Computed properties of RbKBi2O4 (C2)

The starting structure is that of KBiO2 (C2/c), with half of the K replaced by Rb in one ordered arrangement.

PBE: plane-wave DFT (VASP), gave the structure
HSE06@PBE: hybrid DFT (GPAW), at the PBE geometry
SevenNet-0+D3(BJ): machine-learned potential, relaxed for itself
r2SCAN+D3(BJ): meta-GGA DFT (GPAW), at the PBE geometry

Computing times, on virtual CPUs of a shared server
Method | k-points | One run
PBE (VASP) | 5×5×5 | not given
r2SCAN+D3(BJ) (GPAW) | 5×5×5 | 7.6 min on 8 CPUs
HSE06@PBE (GPAW) | 3×3×3 | 2.7 min on 4 CPUs
SevenNet-0+D3(BJ) | n/a | under 1 s on 1 CPU
One run is the wall time to compute the 8-atom cell from scratch, at fixed geometry with those k-points, plus any analysis of its bands, orbitals and charges, which differs between methods.

The HSE06@PBE k-mesh misses a band edge, which was reached by a step of 0.47 eV along the PBE bands. Spin-orbit coupling is left out of the properties listed below, though the crystal holds Bi.

The crystal is monoclinic (C2). Its primitive cell in fractional coordinates:
a, b, c = 5.885, 5.885, 6.09 Å; α, β, γ = 113°, 113°, 93.23°
O 0.7513 0.8764 0.5327
O 0.1236 0.2487 0.4673
O 0.8755 0.7476 0.0278
O 0.2524 0.1245 0.9722
K 0.6314 0.3686 0.5
Rb 0.365 0.635 0
Bi 0.0947 0.9053 0.5
Bi 0.906 0.094 0

Rb has 6 O at 2.83 to 3.05 Å; K has 6 O at 2.79 to 3.08 Å; Bi has 4 O at 2.11 to 2.38 Å.

At 0 K, SevenNet-0+D3(BJ) finds no imaginary vibration in a supercell of 64 atoms.

Property | Method and value
Band gap (eV) | PBE gives 2.03, HSE06@PBE gives 3.05, r2SCAN+D3(BJ) gives 2.35
Formation energy (eV/atom) | PBE gives −1.371, SevenNet-0+D3(BJ) gives −1.475
Volume per atom (Å³) | PBE gives 21.65, SevenNet-0+D3(BJ) gives 20.21
Bulk modulus (GPa) | SevenNet-0+D3(BJ) gives 27
Harmonic-mean hole mass (m_e) | PBE gives 1.53

In PBE the gap is direct; the valence edge is mainly O p; the conduction edge is mainly Bi p.